Relaxed structures: Cd2Sn2As2BiSb

A uniaxial stress strained Cd2Sn2As2BiSb along [100]. Positive strain is tensile. Indices refer to the conventional cell of the ordered crystal (C2). The atoms and the rest of the lattice relaxed, so that the only stress is the imposed one.

Cd2Sn2As2BiSb (C2), relaxed in PBE0 (our DFT code):
{"group": "C2", "cell": {"a": 14.168, "b": 6.302, "c": 6.444, "beta": 116.98}, "sites": [["As", "4c", 0.2474, 0.0095, 0.7332], ["Bi", "2b", 0, 0.4775, 0.5], ["Cd", "4c", 0.143, 0.2479, 0.9114], ["Sb", "2a", 0, 0.0035, 0], ["Sn", "4c", 0.1303, 0.7521, 0.3831]]}

Cd2Sn2As2BiSb (C2), -1.2% uniaxial strain along [100], relaxed in r2SCAN (our DFT code):
{"group": "C2", "cell": {"a": 14.039, "b": 6.341, "c": 6.464, "beta": 116.93}, "sites": [["As", "4c", 0.2466, 0.01, 0.7333], ["Bi", "2b", 0, 0.4734, 0.5], ["Cd", "4c", 0.1439, 0.2497, 0.9142], ["Sb", "2a", 0, 0.0032, 0], ["Sn", "4c", 0.1301, 0.7519, 0.3836]]}

Cd2Sn2As2BiSb (C2), -1.2% uniaxial strain along [100], relaxed in PBEsol (our DFT code):
{"group": "C2", "cell": {"a": 13.973, "b": 6.278, "c": 6.422, "beta": 116.77}, "sites": [["As", "4c", 0.2454, 0.0127, 0.7342], ["Bi", "2b", 0, 0.4653, 0.5], ["Cd", "4c", 0.1449, 0.2512, 0.9192], ["Sb", "2a", 0, 0.0051, 0], ["Sn", "4c", 0.1293, 0.7509, 0.3845]]}

Cd2Sn2As2BiSb (C2), -1.2% uniaxial strain along [100], relaxed in PBE0 (our DFT code):
{"group": "C2", "cell": {"a": 14.001, "b": 6.323, "c": 6.455, "beta": 116.88}, "sites": [["As", "4c", 0.2468, 0.0102, 0.7325], ["Bi", "2b", 0, 0.476, 0.5], ["Cd", "4c", 0.143, 0.2493, 0.9131], ["Sb", "2a", 0, 0.001, 0], ["Sn", "4c", 0.1304, 0.7521, 0.3839]]}

Cd2Sn2As2BiSb (C2), -1.2% uniaxial strain along [100], relaxed in HSE06 (our DFT code):
{"group": "C2", "cell": {"a": 14.027, "b": 6.327, "c": 6.466, "beta": 116.9}, "sites": [["As", "4c", 0.2468, 0.0098, 0.7326], ["Bi", "2b", 0, 0.4762, 0.5], ["Cd", "4c", 0.143, 0.2493, 0.9126], ["Sb", "2a", 0, 0.0014, 0], ["Sn", "4c", 0.1304, 0.7521, 0.3837]]}

Cd2Sn2As2BiSb (C2), +1.2% uniaxial strain along [100], relaxed in r2SCAN (our DFT code):
{"group": "C2", "cell": {"a": 14.288, "b": 6.264, "c": 6.45, "beta": 116.38}, "sites": [["As", "4c", 0.2476, 0.4904, 0.7611], ["Bi", "2b", 0, 0.0245, 0.5], ["Cd", "4c", 0.1439, 0.2531, 0.3764], ["Sb", "2a", 0, 0.4918, 0], ["Sn", "4c", 0.1301, 0.7484, 0.8779]]}

Cd2Sn2As2BiSb (C2), +1.2% uniaxial strain along [100], relaxed in PBEsol (our DFT code):
{"group": "C2", "cell": {"a": 14.233, "b": 6.209, "c": 6.401, "beta": 116.33}, "sites": [["As", "4c", 0.2471, 0.4889, 0.7583], ["Bi", "2b", 0, 0.0306, 0.5], ["Cd", "4c", 0.1448, 0.2526, 0.3752], ["Sb", "2a", 0, 0.4885, 0], ["Sn", "4c", 0.1294, 0.749, 0.8765]]}

Cd2Sn2As2BiSb (C2), +1.2% uniaxial strain along [100], relaxed in PBE0 (our DFT code):
{"group": "C2", "cell": {"a": 14.256, "b": 6.266, "c": 6.439, "beta": 116.43}, "sites": [["As", "4c", 0.2479, 0.4907, 0.7621], ["Bi", "2b", 0, 0.0214, 0.5], ["Cd", "4c", 0.143, 0.2534, 0.3759], ["Sb", "2a", 0, 0.4942, 0], ["Sn", "4c", 0.1303, 0.7481, 0.8782]]}

Cd2Sn2As2BiSb (C2), +1.2% uniaxial strain along [100], relaxed in HSE06 (our DFT code):
{"group": "C2", "cell": {"a": 14.276, "b": 6.271, "c": 6.449, "beta": 116.4}, "sites": [["As", "4c", 0.2479, 0.491, 0.762], ["Bi", "2b", 0, 0.0211, 0.5], ["Cd", "4c", 0.143, 0.2534, 0.3764], ["Sb", "2a", 0, 0.4937, 0], ["Sn", "4c", 0.1304, 0.7481, 0.8785]]}

Cd2Sn2As2BiSb (C2), +2.4% uniaxial strain along [100], relaxed in r2SCAN (our DFT code):
{"group": "C2", "cell": {"a": 14.358, "b": 6.227, "c": 6.446, "beta": 115.72}, "sites": [["As", "4c", 0.248, 0.4904, 0.7615], ["Bi", "2b", 0, 0.0235, 0.5], ["Cd", "4c", 0.1439, 0.2544, 0.3774], ["Sb", "2a", 0, 0.4895, 0], ["Sn", "4c", 0.1301, 0.7487, 0.8785]]}

Cd2Sn2As2BiSb (C2), +2.4% uniaxial strain along [100], relaxed in PBEsol (our DFT code):
{"group": "C2", "cell": {"a": 14.304, "b": 6.171, "c": 6.396, "beta": 115.66}, "sites": [["As", "4c", 0.2476, 0.4893, 0.7589], ["Bi", "2b", 0, 0.0292, 0.5], ["Cd", "4c", 0.1448, 0.2542, 0.3769], ["Sb", "2a", 0, 0.4855, 0], ["Sn", "4c", 0.1294, 0.7491, 0.8775]]}

Cd2Sn2As2BiSb (C2), +2.4% uniaxial strain along [100], relaxed in r2SCAN+SOC (our DFT code):
{"group": "C2", "cell": {"a": 14.372, "b": 6.23, "c": 6.432, "beta": 115.44}, "sites": [["As", "4c", 0.2481, 0.4887, 0.7611], ["Bi", "2b", 0, 0.0255, 0.5], ["Cd", "4c", 0.1446, 0.2558, 0.3765], ["Sb", "2a", 0, 0.4887, 0], ["Sn", "4c", 0.1302, 0.7484, 0.8778]]}

Cd2Sn2As2BiSb (C2), +2.4% uniaxial strain along [100], relaxed in PBE0 (our DFT code):
{"group": "C2", "cell": {"a": 14.327, "b": 6.23, "c": 6.438, "beta": 115.78}, "sites": [["As", "4c", 0.2482, 0.4907, 0.7624], ["Bi", "2b", 0, 0.0204, 0.5], ["Cd", "4c", 0.143, 0.2546, 0.377], ["Sb", "2a", 0, 0.492, 0], ["Sn", "4c", 0.1304, 0.7484, 0.8789]]}

Cd2Sn2As2BiSb (C2), +2.4% uniaxial strain along [100], relaxed in HSE06 (our DFT code):
{"group": "C2", "cell": {"a": 14.346, "b": 6.234, "c": 6.447, "beta": 115.75}, "sites": [["As", "4c", 0.2482, 0.491, 0.7624], ["Bi", "2b", 0, 0.0202, 0.5], ["Cd", "4c", 0.143, 0.2546, 0.3774], ["Sb", "2a", 0, 0.4915, 0], ["Sn", "4c", 0.1304, 0.7485, 0.8791]]}

Cd2Sn2As2BiSb (C2), +2.4% uniaxial strain along [100], relaxed in LDA (CP2K):
{"group": "C2", "cell": {"a": 14.117, "b": 6.14, "c": 6.323, "beta": 115.63}, "sites": [["As", "4c", 0.2486, 0.4923, 0.7591], ["Bi", "2b", 0, 0.0205, 0.5], ["Cd", "4c", 0.1428, 0.2551, 0.3794], ["Sb", "2a", 0, 0.488, 0], ["Sn", "4c", 0.1301, 0.7483, 0.8796]]}

Cd2Sn2As2BiSb (C2), +2.4% uniaxial strain along [100], other dimensions held, relaxed in r2SCAN (our DFT code):
{"group": "C2", "cell": {"a": 14.333, "b": 6.302, "c": 6.488, "beta": 115.84}, "sites": [["As", "4c", 0.2483, 0.4913, 0.7615], ["Bi", "2b", 0, 0.0202, 0.5], ["Cd", "4c", 0.1432, 0.2549, 0.3778], ["Sb", "2a", 0, 0.4905, 0], ["Sn", "4c", 0.1305, 0.7485, 0.8795]]}

Cd2Sn2As2BiSb (C2), +2.4% uniaxial strain along [100], other dimensions held, relaxed in PBEsol (our DFT code):
{"group": "C2", "cell": {"a": 14.281, "b": 6.245, "c": 6.442, "beta": 115.81}, "sites": [["As", "4c", 0.248, 0.4907, 0.7588], ["Bi", "2b", 0, 0.0252, 0.5], ["Cd", "4c", 0.144, 0.2548, 0.3777], ["Sb", "2a", 0, 0.4865, 0], ["Sn", "4c", 0.1299, 0.7487, 0.8788]]}

Cd2Sn2As2BiSb (C2), +2.4% uniaxial strain along [100], other dimensions held, relaxed in PBE0 (our DFT code):
{"group": "C2", "cell": {"a": 14.305, "b": 6.3, "c": 6.475, "beta": 115.89}, "sites": [["As", "4c", 0.2484, 0.4916, 0.7625], ["Bi", "2b", 0, 0.0175, 0.5], ["Cd", "4c", 0.1423, 0.2548, 0.3772], ["Sb", "2a", 0, 0.4932, 0], ["Sn", "4c", 0.1308, 0.7482, 0.8798]]}

Cd2Sn2As2BiSb (C2), +2.4% uniaxial strain along [100], other dimensions held, relaxed in HSE06 (our DFT code):
{"group": "C2", "cell": {"a": 14.325, "b": 6.305, "c": 6.486, "beta": 115.86}, "sites": [["As", "4c", 0.2484, 0.4918, 0.7625], ["Bi", "2b", 0, 0.0174, 0.5], ["Cd", "4c", 0.1422, 0.2548, 0.3775], ["Sb", "2a", 0, 0.4928, 0], ["Sn", "4c", 0.1308, 0.7483, 0.88]]}
